Relaxed structures: Ge3Si3N8

One point defect at a time was put into Ge3Si3N8: N vacancy (next to 3 Si); Ge-on-Si antisite; Ge interstitial. The perfect cell has 28 atoms. Its lattice was held, and the atoms relaxed.

A neutral Ge-on-Si antisite in Ge3Si3N8 (P-6), 28-atom cell, relaxed in PBEsol (VASP):
28
Lattice="0 0 -5.9881 3.9167 -6.7839 0 -3.9167 -6.7839 0" pbc="T T T"
N 1.057 -11.236 -4.493
N -2.419 -8.867 -4.482
Ge -1.44 -5.647 -4.489
Ge 1.694 -5.19 -4.478
N -0.001 -4.522 -4.486
Ge -0.238 -2.717 -4.48
N 1.354 -6.994 -4.426
Si 0.274 -10.755 -2.994
N 0.013 -9.039 -2.994
Si -1.609 -8.413 -2.994
Si 1.364 -7.956 -2.994
N -1.529 -6.68 -2.994
N 2.627 -4.713 -2.994
N -1.116 -2.145 -2.994
N 1.354 -6.994 -1.562
N 1.057 -11.236 -1.496
N -2.419 -8.867 -1.506
Ge -1.44 -5.647 -1.499
Ge 1.694 -5.19 -1.51
N -0.001 -4.522 -1.502
Ge -0.238 -2.717 -1.508
Si 0.251 -10.798 0
N -0.064 -9.102 0
Si -1.646 -8.418 0
Ge 1.341 -7.945 0
N -1.497 -6.686 0
N 2.627 -4.802 0
N -1.051 -2.152 0

A neutral Ge interstitial in Ge3Si3N8 (P-6), 28-atom cell, relaxed in PBEsol (VASP):
{"group": "P3", "cell": {"a": 7.833, "c": 5.988}, "sites": [["Ge", "1a", 0, 0, 0.5531], ["Ge", "3d", 0.1669, 0.7677, 0.7591], ["Ge", "3d", 0.1674, 0.7683, 0.2548], ["N", "1b", "1/3", "2/3", 0.2585], ["N", "1b", "1/3", "2/3", 0.7604], ["N", "1c", "2/3", "1/3", 0.001], ["N", "1c", "2/3", "1/3", 0.499], ["N", "3d", 0.0126, 0.6908, 0.5071], ["N", "3d", 0.0134, 0.6985, 0.0071], ["N", "3d", 0.3529, 0.0365, 0.2518], ["N", "3d", 0.3539, 0.0375, 0.7504], ["Si", "3d", 0.4144, 0.1727, 0.0023], ["Si", "3d", 0.4184, 0.172, 0.5005]]}
